Relaxed structures: Al6N5P

In Al6N5P, a fraction x of the Al atoms was replaced by Ga. Every composition used one cell of 12 atoms with 6 of these sites, and the atoms and the lattice relaxed.

Al5GaN5P (R3), relaxed in HSE06 (VASP):
{"group": "R3", "cell": {"a": 5.609, "c": 15.62}, "sites": [["Al", "3a", 0, 0, 0.4935], ["Al", "3a", 0, 0, 0.838], ["Al", "9b", 0.0068, 0.6193, 0.3375], ["Ga", "3a", 0, 0, 0.1574], ["N", "3a", 0, 0, 0.6209], ["N", "3a", 0, 0, 0.9629], ["N", "9b", 0.0171, 0.6697, 0.4587], ["P", "3a", 0, 0, 0.2987]]}

Al5GaN5P (R3), relaxed in PBEsol (VASP):
{"group": "R3", "cell": {"a": 5.622, "c": 15.648}, "sites": [["Al", "3a", 0, 0, 0.4929], ["Al", "3a", 0, 0, 0.8382], ["Al", "9b", 0.0068, 0.6179, 0.3374], ["Ga", "3a", 0, 0, 0.158], ["N", "3a", 0, 0, 0.6202], ["N", "3a", 0, 0, 0.9626], ["N", "9b", 0.0166, 0.6688, 0.4588], ["P", "3a", 0, 0, 0.2993]]}

Al5GaN5P (R3), relaxed in r2SCAN (VASP):
{"group": "R3", "cell": {"a": 5.617, "c": 15.638}, "sites": [["Al", "3a", 0, 0, 0.4939], ["Al", "3a", 0, 0, 0.8381], ["Al", "9b", 0.0067, 0.6201, 0.3375], ["Ga", "3a", 0, 0, 0.1574], ["N", "3a", 0, 0, 0.6211], ["N", "3a", 0, 0, 0.963], ["N", "9b", 0.0179, 0.6707, 0.4586], ["P", "3a", 0, 0, 0.2982]]}

Al3Ga3N5P (P1), relaxed in HSE06 (VASP):
12
Lattice="-2.8342 -1.6327 -5.2841 -0.0155 3.246 -5.2696 2.8241 -1.6448 -5.2749" pbc="T T T"
N -0.047 0.005 -15.21
Al -0.02 -0.018 -13.259
Al 0.649 -1.623 -10.632
Ga -1.75 0.19 -10.608
Al 1.045 1.352 -10.609
N 0.026 -0.03 -9.857
Ga -0.008 -0.021 -7.824
N -1.972 0.068 -7.258
N 1.025 1.637 -7.287
N 0.908 -1.747 -7.238
P -0.022 -0.024 -4.718
Ga -0.008 -0.003 -2.501

Al3Ga3N5P (P1), relaxed in PBEsol (VASP):
12
Lattice="-2.8371 -1.6352 -5.2922 -0.0141 3.2506 -5.2784 2.8242 -1.644 -5.2825" pbc="T T T"
N -0.046 0.005 -15.232
Al -0.02 -0.016 -13.284
Al 0.643 -1.624 -10.647
Ga -1.75 0.193 -10.625
Al 1.048 1.352 -10.626
N 0.023 -0.027 -9.861
Ga -0.011 -0.019 -7.831
N 0.906 -1.746 -7.251
N -1.973 0.068 -7.27
N 1.024 1.641 -7.298
P -0.019 -0.018 -4.729
Ga -0.008 -0.001 -2.51

Al3Ga3N5P (P1), relaxed in r2SCAN (VASP):
12
Lattice="-2.839 -1.6354 -5.2929 -0.0165 3.25 -5.2775 2.8277 -1.6479 -5.2829" pbc="T T T"
N -0.052 0.007 -15.231
Al -0.021 -0.02 -13.28
Al 0.653 -1.628 -10.648
Ga -1.757 0.185 -10.624
Al 1.044 1.357 -10.625
N 0.029 -0.032 -9.875
Ga -0.01 -0.023 -7.84
N -1.978 0.07 -7.267
N 1.029 1.638 -7.3
N 0.907 -1.755 -7.246
P -0.022 -0.023 -4.723
Ga -0.009 -0.003 -2.509

AlGa5N5P (P1), relaxed in PBEsol (VASP):
12
Lattice="-2.8318 -1.6486 -5.3484 -0.0029 3.2749 -5.3399 2.8498 -1.6623 -5.3539" pbc="T T T"
N -0.022 -0.035 -15.451
Ga 0.006 -0.026 -13.454
Ga 0.726 -1.634 -10.765
Al 1.062 1.374 -10.772
Ga -1.74 0.172 -10.745
N 0.036 0.007 -9.98
Ga 0.012 -0.018 -7.946
N -1.929 0.033 -7.376
N 1.005 1.641 -7.359
N 0.937 -1.724 -7.333
P 0.011 -0.028 -4.744
Ga -0.003 -0.006 -2.521

AlGa5N5P (P1), relaxed in r2SCAN (VASP):
12
Lattice="-2.8342 -1.6524 -5.3574 -0.0034 3.2794 -5.3477 2.856 -1.6689 -5.3641" pbc="T T T"
N -0.025 -0.041 -15.479
Ga 0.008 -0.03 -13.473
Ga 0.738 -1.642 -10.785
Ga -1.745 0.164 -10.761
Al 1.062 1.381 -10.789
N 0.044 0.008 -10.007
Ga 0.015 -0.021 -7.968
N -1.928 0.03 -7.39
N 1.006 1.64 -7.369
N 0.941 -1.73 -7.339
P 0.013 -0.033 -4.745
Ga -0.004 -0.009 -2.523

Ga6N5P (R3), relaxed in PBEsol (VASP):
{"group": "R3", "cell": {"a": 5.702, "c": 16.121}, "sites": [["Ga", "3a", 0, 0, 0.1615], ["Ga", "3a", 0, 0, 0.5043], ["Ga", "3a", 0, 0, 0.8432], ["Ga", "9b", 0.0433, 0.7037, 0.9959], ["N", "3a", 0, 0, 0.0377], ["N", "3a", 0, 0, 0.3785], ["N", "9b", 0.0114, 0.6695, 0.874], ["P", "3a", 0, 0, 0.705]]}
